Relaxed structures: W3MoCu2Co10

Hydrostatic pressure was applied to W3MoCu2Co10. The atoms and the lattice relaxed at each pressure.

W3MoCu2Co10 (P4/mmm), spin-polarized, relaxed in r2SCAN (VASP):
{"group": "P4/mmm", "cell": {"a": 5.183, "c": 6.926}, "sites": [["Co", "2f", 0, 0.5, 0], ["Co", "8r", 0.2502, 0.2502, 0.2518], ["Cu", "1b", 0, 0, 0.5], ["Cu", "1d", 0.5, 0.5, 0.5], ["Mo", "1c", 0.5, 0.5, 0], ["W", "1a", 0, 0, 0], ["W", "2e", 0, 0.5, 0.5]]}

W3MoCu2Co10 (P4/mmm), at 2.5 GPa, spin-polarized, relaxed in r2SCAN (VASP):
{"group": "P4/mmm", "cell": {"a": 5.165, "c": 6.908}, "sites": [["Co", "2f", 0, 0.5, 0], ["Co", "8r", 0.2502, 0.2502, 0.2517], ["Cu", "1b", 0, 0, 0.5], ["Cu", "1d", 0.5, 0.5, 0.5], ["Mo", "1c", 0.5, 0.5, 0], ["W", "1a", 0, 0, 0], ["W", "2e", 0, 0.5, 0.5]]}

W3MoCu2Co10 (P4/mmm), at 2.5 GPa, spin-polarized, relaxed in PBEsol (VASP):
{"group": "P4/mmm", "cell": {"a": 5.105, "c": 6.93}, "sites": [["Co", "2f", 0, 0.5, 0], ["Co", "8r", 0.2504, 0.2504, 0.2504], ["Cu", "1b", 0, 0, 0.5], ["Cu", "1d", 0.5, 0.5, 0.5], ["Mo", "1c", 0.5, 0.5, 0], ["W", "1a", 0, 0, 0], ["W", "2e", 0, 0.5, 0.5]]}

W3MoCu2Co10 (P4/mmm), at 5 GPa, spin-polarized, relaxed in r2SCAN (VASP):
{"group": "P4/mmm", "cell": {"a": 5.148, "c": 6.893}, "sites": [["Co", "2f", 0, 0.5, 0], ["Co", "8r", 0.2503, 0.2503, 0.2516], ["Cu", "1b", 0, 0, 0.5], ["Cu", "1d", 0.5, 0.5, 0.5], ["Mo", "1c", 0.5, 0.5, 0], ["W", "1a", 0, 0, 0], ["W", "2e", 0, 0.5, 0.5]]}

W3MoCu2Co10 (P4/mmm), at 5 GPa, spin-polarized, relaxed in PBEsol (VASP):
{"group": "P4/mmm", "cell": {"a": 5.09, "c": 6.913}, "sites": [["Co", "2f", 0, 0.5, 0], ["Co", "8r", 0.2505, 0.2505, 0.2504], ["Cu", "1b", 0, 0, 0.5], ["Cu", "1d", 0.5, 0.5, 0.5], ["Mo", "1c", 0.5, 0.5, 0], ["W", "1a", 0, 0, 0], ["W", "2e", 0, 0.5, 0.5]]}

W3MoCu2Co10 (P4/mmm), at 7.5 GPa, spin-polarized, relaxed in r2SCAN (VASP):
{"group": "P4/mmm", "cell": {"a": 5.132, "c": 6.877}, "sites": [["Co", "2f", 0, 0.5, 0], ["Co", "8r", 0.2503, 0.2503, 0.2515], ["Cu", "1b", 0, 0, 0.5], ["Cu", "1d", 0.5, 0.5, 0.5], ["Mo", "1c", 0.5, 0.5, 0], ["W", "1a", 0, 0, 0], ["W", "2e", 0, 0.5, 0.5]]}

W3MoCu2Co10 (P4/mmm), at 7.5 GPa, spin-polarized, relaxed in PBEsol (VASP):
{"group": "P4/mmm", "cell": {"a": 5.075, "c": 6.897}, "sites": [["Co", "2f", 0, 0.5, 0], ["Co", "8r", 0.2505, 0.2505, 0.2503], ["Cu", "1b", 0, 0, 0.5], ["Cu", "1d", 0.5, 0.5, 0.5], ["Mo", "1c", 0.5, 0.5, 0], ["W", "1a", 0, 0, 0], ["W", "2e", 0, 0.5, 0.5]]}
